Relaxed structures: MnFePt2

A uniaxial stress strained MnFePt2 along [001]. Positive strain is tensile. The atoms and the rest of the lattice relaxed, so that the only stress is the imposed one.

MnFePt2 (I-4m2), spin-polarized, relaxed in PBE (VASP):
{"group": "I-4m2", "cell": {"a": 3.776, "c": 8.016}, "sites": [["Fe", "2a", 0, 0, 0], ["Mn", "2d", 0, 0.5, 0.75], ["Pt", "2b", 0, 0, 0.5], ["Pt", "2c", 0, 0.5, 0.25]]}

MnFePt2 (I-4m2), -0.5% uniaxial strain along [001], spin-polarized, relaxed in PBE (VASP):
{"group": "I-4m2", "cell": {"a": 3.782, "c": 7.976}, "sites": [["Fe", "2a", 0, 0, 0], ["Mn", "2d", 0, 0.5, 0.75], ["Pt", "2b", 0, 0, 0.5], ["Pt", "2c", 0, 0.5, 0.25]]}

MnFePt2 (I-4m2), -1% uniaxial strain along [001], spin-polarized, relaxed in PBE (VASP):
{"group": "I-4m2", "cell": {"a": 3.789, "c": 7.936}, "sites": [["Fe", "2a", 0, 0, 0], ["Mn", "2d", 0, 0.5, 0.75], ["Pt", "2b", 0, 0, 0.5], ["Pt", "2c", 0, 0.5, 0.25]]}

MnFePt2 (I-4m2), -1.5% uniaxial strain along [001], spin-polarized, relaxed in PBE (VASP):
{"group": "I-4m2", "cell": {"a": 3.795, "c": 7.896}, "sites": [["Fe", "2a", 0, 0, 0], ["Mn", "2d", 0, 0.5, 0.75], ["Pt", "2b", 0, 0, 0.5], ["Pt", "2c", 0, 0.5, 0.25]]}

MnFePt2 (I-4m2), -1.5% uniaxial strain along [001], other dimensions held, spin-polarized, relaxed in PBE (VASP):
{"group": "I-4m2", "cell": {"a": 3.776, "c": 7.896}, "sites": [["Fe", "2a", 0, 0, 0], ["Mn", "2d", 0, 0.5, 0.75], ["Pt", "2b", 0, 0, 0.5], ["Pt", "2c", 0, 0.5, 0.25]]}
